Relaxed structures: AuBiS2

Biaxial strain was applied to AuBiS2 in the (0001) plane. Positive strain is tensile. Indices refer to the conventional cell of the ordered crystal (R-3m). The atoms and the rest of the lattice relaxed, so that the only stress is the imposed one.

AuBiS2 (R-3m), relaxed in LDA (VASP):
{"group": "R-3m", "cell": {"a": 4.155, "c": 22.042}, "sites": [["Au", "3b", 0, 0, 0.5], ["Bi", "3a", 0, 0, 0], ["S", "6c", 0, 0, 0.3984]]}

AuBiS2 (R-3m), relaxed in N12 (VASP):
{"group": "R-3m", "cell": {"a": 4.233, "c": 21.888}, "sites": [["Au", "3b", 0, 0, 0.5], ["Bi", "3a", 0, 0, 0], ["S", "6c", 0, 0, 0.397]]}

AuBiS2 (R-3m), relaxed in HSE06 (our DFT code):
{"group": "R-3m", "cell": {"a": 4.241, "c": 22.131}, "sites": [["Au", "3b", 0, 0, 0.5], ["Bi", "3a", 0, 0, 0], ["S", "6c", 0, 0, 0.3971]]}

AuBiS2 (R-3m), relaxed in WC (SIESTA):
{"group": "R-3m", "cell": {"a": 4.222, "c": 22.295}, "sites": [["Au", "3b", 0, 0, 0.5], ["Bi", "3a", 0, 0, 0], ["S", "6c", 0, 0, 0.3977]]}

AuBiS2 (R-3m), -1.5% biaxial strain in the (0001) plane, relaxed in r2SCAN (our DFT code):
{"group": "R-3m", "cell": {"a": 4.156, "c": 22.494}, "sites": [["Au", "3b", 0, 0, 0.5], ["Bi", "3a", 0, 0, 0], ["S", "6c", 0, 0, 0.399]]}

AuBiS2 (R-3m), -1.5% biaxial strain in the (0001) plane, relaxed in PBEsol (our DFT code):
{"group": "R-3m", "cell": {"a": 4.14, "c": 22.294}, "sites": [["Au", "3b", 0, 0, 0.5], ["Bi", "3a", 0, 0, 0], ["S", "6c", 0, 0, 0.3989]]}

AuBiS2 (R-3m), -1.5% biaxial strain in the (0001) plane, relaxed in N12 (VASP):
{"group": "R-3m", "cell": {"a": 4.169, "c": 22.125}, "sites": [["Au", "3b", 0, 0, 0.5], ["Bi", "3a", 0, 0, 0], ["S", "6c", 0, 0, 0.3981]]}

AuBiS2 (R-3m), -1.5% biaxial strain in the (0001) plane, relaxed in HSE06 (our DFT code):
{"group": "R-3m", "cell": {"a": 4.177, "c": 22.36}, "sites": [["Au", "3b", 0, 0, 0.5], ["Bi", "3a", 0, 0, 0], ["S", "6c", 0, 0, 0.3981]]}

AuBiS2 (R-3m), -1.5% biaxial strain in the (0001) plane, relaxed in WC (SIESTA):
{"group": "R-3m", "cell": {"a": 4.159, "c": 22.544}, "sites": [["Au", "3b", 0, 0, 0.5], ["Bi", "3a", 0, 0, 0], ["S", "6c", 0, 0, 0.3988]]}

AuBiS2 (R-3m), -0.75% biaxial strain in the (0001) plane, relaxed in r2SCAN (our DFT code):
{"group": "R-3m", "cell": {"a": 4.187, "c": 22.378}, "sites": [["Au", "3b", 0, 0, 0.5], ["Bi", "3a", 0, 0, 0], ["S", "6c", 0, 0, 0.3985]]}

AuBiS2 (R-3m), -0.75% biaxial strain in the (0001) plane, relaxed in PBEsol (our DFT code):
{"group": "R-3m", "cell": {"a": 4.171, "c": 22.173}, "sites": [["Au", "3b", 0, 0, 0.5], ["Bi", "3a", 0, 0, 0], ["S", "6c", 0, 0, 0.3984]]}

AuBiS2 (R-3m), -0.75% biaxial strain in the (0001) plane, relaxed in N12 (VASP):
{"group": "R-3m", "cell": {"a": 4.201, "c": 22.006}, "sites": [["Au", "3b", 0, 0, 0.5], ["Bi", "3a", 0, 0, 0], ["S", "6c", 0, 0, 0.3975]]}

AuBiS2 (R-3m), -0.75% biaxial strain in the (0001) plane, relaxed in HSE06 (our DFT code):
{"group": "R-3m", "cell": {"a": 4.209, "c": 22.245}, "sites": [["Au", "3b", 0, 0, 0.5], ["Bi", "3a", 0, 0, 0], ["S", "6c", 0, 0, 0.3976]]}

AuBiS2 (R-3m), -0.75% biaxial strain in the (0001) plane, relaxed in WC (SIESTA):
{"group": "R-3m", "cell": {"a": 4.19, "c": 22.419}, "sites": [["Au", "3b", 0, 0, 0.5], ["Bi", "3a", 0, 0, 0], ["S", "6c", 0, 0, 0.3982]]}

AuBiS2 (R-3m), +0.75% biaxial strain in the (0001) plane, relaxed in r2SCAN (our DFT code):
{"group": "R-3m", "cell": {"a": 4.25, "c": 22.148}, "sites": [["Au", "3b", 0, 0, 0.5], ["Bi", "3a", 0, 0, 0], ["S", "6c", 0, 0, 0.3975]]}

AuBiS2 (R-3m), +0.75% biaxial strain in the (0001) plane, relaxed in PBEsol (our DFT code):
{"group": "R-3m", "cell": {"a": 4.234, "c": 21.931}, "sites": [["Au", "3b", 0, 0, 0.5], ["Bi", "3a", 0, 0, 0], ["S", "6c", 0, 0, 0.3973]]}

AuBiS2 (R-3m), +0.75% biaxial strain in the (0001) plane, relaxed in N12 (VASP):
{"group": "R-3m", "cell": {"a": 4.264, "c": 21.774}, "sites": [["Au", "3b", 0, 0, 0.5], ["Bi", "3a", 0, 0, 0], ["S", "6c", 0, 0, 0.3964]]}

AuBiS2 (R-3m), +0.75% biaxial strain in the (0001) plane, relaxed in HSE06 (our DFT code):
{"group": "R-3m", "cell": {"a": 4.272, "c": 22.016}, "sites": [["Au", "3b", 0, 0, 0.5], ["Bi", "3a", 0, 0, 0], ["S", "6c", 0, 0, 0.3965]]}

AuBiS2 (R-3m), +0.75% biaxial strain in the (0001) plane, relaxed in WC (SIESTA):
{"group": "R-3m", "cell": {"a": 4.254, "c": 22.171}, "sites": [["Au", "3b", 0, 0, 0.5], ["Bi", "3a", 0, 0, 0], ["S", "6c", 0, 0, 0.3971]]}

AuBiS2 (R-3m), +1.5% biaxial strain in the (0001) plane, relaxed in r2SCAN (our DFT code):
{"group": "R-3m", "cell": {"a": 4.282, "c": 22.033}, "sites": [["Au", "3b", 0, 0, 0.5], ["Bi", "3a", 0, 0, 0], ["S", "6c", 0, 0, 0.397]]}

AuBiS2 (R-3m), +1.5% biaxial strain in the (0001) plane, relaxed in PBEsol (our DFT code):
{"group": "R-3m", "cell": {"a": 4.266, "c": 21.811}, "sites": [["Au", "3b", 0, 0, 0.5], ["Bi", "3a", 0, 0, 0], ["S", "6c", 0, 0, 0.3967]]}

AuBiS2 (R-3m), +1.5% biaxial strain in the (0001) plane, relaxed in LDA (VASP):
{"group": "R-3m", "cell": {"a": 4.217, "c": 21.794}, "sites": [["Au", "3b", 0, 0, 0.5], ["Bi", "3a", 0, 0, 0], ["S", "6c", 0, 0, 0.3972]]}

AuBiS2 (R-3m), +1.5% biaxial strain in the (0001) plane, relaxed in N12 (VASP):
{"group": "R-3m", "cell": {"a": 4.296, "c": 21.662}, "sites": [["Au", "3b", 0, 0, 0.5], ["Bi", "3a", 0, 0, 0], ["S", "6c", 0, 0, 0.3959]]}

AuBiS2 (R-3m), +1.5% biaxial strain in the (0001) plane, relaxed in HSE06 (our DFT code):
{"group": "R-3m", "cell": {"a": 4.304, "c": 21.902}, "sites": [["Au", "3b", 0, 0, 0.5], ["Bi", "3a", 0, 0, 0], ["S", "6c", 0, 0, 0.396]]}

AuBiS2 (R-3m), +1.5% biaxial strain in the (0001) plane, relaxed in WC (SIESTA):
{"group": "R-3m", "cell": {"a": 4.285, "c": 22.045}, "sites": [["Au", "3b", 0, 0, 0.5], ["Bi", "3a", 0, 0, 0], ["S", "6c", 0, 0, 0.3965]]}

AuBiS2 (R-3m), +1.5% biaxial strain in the (0001) plane, other dimensions held, relaxed in r2SCAN (our DFT code):
{"group": "R-3m", "cell": {"a": 4.282, "c": 22.263}, "sites": [["Au", "3b", 0, 0, 0.5], ["Bi", "3a", 0, 0, 0], ["S", "6c", 0, 0, 0.3975]]}

AuBiS2 (R-3m), +1.5% biaxial strain in the (0001) plane, other dimensions held, relaxed in PBEsol (our DFT code):
{"group": "R-3m", "cell": {"a": 4.266, "c": 22.052}, "sites": [["Au", "3b", 0, 0, 0.5], ["Bi", "3a", 0, 0, 0], ["S", "6c", 0, 0, 0.3973]]}

AuBiS2 (R-3m), +1.5% biaxial strain in the (0001) plane, other dimensions held, relaxed in N12 (VASP):
{"group": "R-3m", "cell": {"a": 4.296, "c": 21.887}, "sites": [["Au", "3b", 0, 0, 0.5], ["Bi", "3a", 0, 0, 0], ["S", "6c", 0, 0, 0.3965]]}

AuBiS2 (R-3m), +1.5% biaxial strain in the (0001) plane, other dimensions held, relaxed in HSE06 (our DFT code):
{"group": "R-3m", "cell": {"a": 4.304, "c": 22.13}, "sites": [["Au", "3b", 0, 0, 0.5], ["Bi", "3a", 0, 0, 0], ["S", "6c", 0, 0, 0.3966]]}

AuBiS2 (R-3m), +1.5% biaxial strain in the (0001) plane, other dimensions held, relaxed in WC (SIESTA):
{"group": "R-3m", "cell": {"a": 4.285, "c": 22.295}, "sites": [["Au", "3b", 0, 0, 0.5], ["Bi", "3a", 0, 0, 0], ["S", "6c", 0, 0, 0.3971]]}
